Relaxed structures: Mg4ZnO5

In Mg4ZnO5, one O atom in 20 (site 3 of 3) was replaced by N, F or Cl. All runs used one cell of 40 atoms, in which the atoms and the lattice relaxed.

N substituting for O (site 3 of 3) in Mg4ZnO5 (R-3m), 1 in 20, spin-polarized, relaxed in PBE:
{"group": "R3m", "cell": {"a": 6.04, "c": 37.087}, "sites": [["Mg", "3a", 0, 0, 0.0995], ["Mg", "3a", 0, 0, 0.3001], ["Mg", "3a", 0, 0, 0.6996], ["Mg", "3a", 0, 0, 0.9004], ["Mg", "9b", 0.0004, 0.5002, 0.6995], ["Mg", "9b", 0.0004, 0.5002, 0.3], ["Mg", "9b", 0.0007, 0.5003, 0.0989], ["Mg", "9b", 0.167, 0.334, 0.2339], ["N", "3a", 0, 0, 0.8017], ["O", "3a", 0, 0, 0.1999], ["O", "3a", 0, 0, 0.3994], ["O", "3a", 0, 0, 0.6009], ["O", "3a", 0, 0, 0.9997], ["O", "9b", 0.0002, 0.5001, 0], ["O", "9b", 0.0038, 0.5019, 0.2023], ["O", "9b", 0.1671, 0.3342, 0.1319], ["O", "9b", 0.1671, 0.3342, 0.7327], ["O", "9b", 0.1672, 0.3343, 0.9337], ["Zn", "3a", 0, 0, 0.5005], ["Zn", "9b", 0.0058, 0.5029, 0.4998]]}

F substituting for O (site 3 of 3) in Mg4ZnO5 (R-3m), 1 in 20, spin-polarized, relaxed in PBE:
{"group": "R3m", "cell": {"a": 6.068, "c": 37.389}, "sites": [["F", "3a", 0, 0, 0.7897], ["Mg", "3a", 0, 0, 0.0998], ["Mg", "3a", 0, 0, 0.3004], ["Mg", "3a", 0, 0, 0.6995], ["Mg", "3a", 0, 0, 0.9009], ["Mg", "9b", 0.0024, 0.5012, 0.6992], ["Mg", "9b", 0.01, 0.505, 0.0978], ["Mg", "9b", 0.1668, 0.3336, 0.6337], ["Mg", "9b", 0.1677, 0.3354, 0.235], ["O", "3a", 0, 0, 0.2033], ["O", "3a", 0, 0, 0.3987], ["O", "3a", 0, 0, 0.6012], ["O", "3a", 0, 0, 0.9998], ["O", "9b", 0.0001, 0.5, 0], ["O", "9b", 0.0002, 0.5001, 0.601], ["O", "9b", 0.0014, 0.5007, 0.2023], ["O", "9b", 0.167, 0.3341, 0.1315], ["O", "9b", 0.1672, 0.3344, 0.7323], ["Zn", "3a", 0, 0, 0.4998], ["Zn", "9b", 0.172, 0.3441, 0.836]]}

Cl substituting for O (site 3 of 3) in Mg4ZnO5 (R-3m), 1 in 20, spin-polarized, relaxed in PBE:
{"group": "R3m", "cell": {"a": 6.115, "c": 37.845}, "sites": [["Cl", "3a", 0, 0, 0.1987], ["Mg", "3a", 0, 0, 0.099], ["Mg", "3a", 0, 0, 0.3012], ["Mg", "3a", 0, 0, 0.7], ["Mg", "3a", 0, 0, 0.8997], ["Mg", "9b", 0.0014, 0.5007, 0.6997], ["Mg", "9b", 0.007, 0.5035, 0.0973], ["Mg", "9b", 0.1687, 0.3374, 0.6354], ["Mg", "9b", 0.1778, 0.3556, 0.2383], ["O", "3a", 0, 0, 0.0001], ["O", "3a", 0, 0, 0.3987], ["O", "3a", 0, 0, 0.6041], ["O", "3a", 0, 0, 0.7909], ["O", "9b", 0.0007, 0.5004, 0.0005], ["O", "9b", 0.0089, 0.5044, 0.2046], ["O", "9b", 0.167, 0.334, 0.131], ["O", "9b", 0.1676, 0.3351, 0.9352], ["O", "9b", 0.1684, 0.3367, 0.7316], ["Zn", "3a", 0, 0, 0.5025], ["Zn", "9b", 0.037, 0.5185, 0.4947]]}
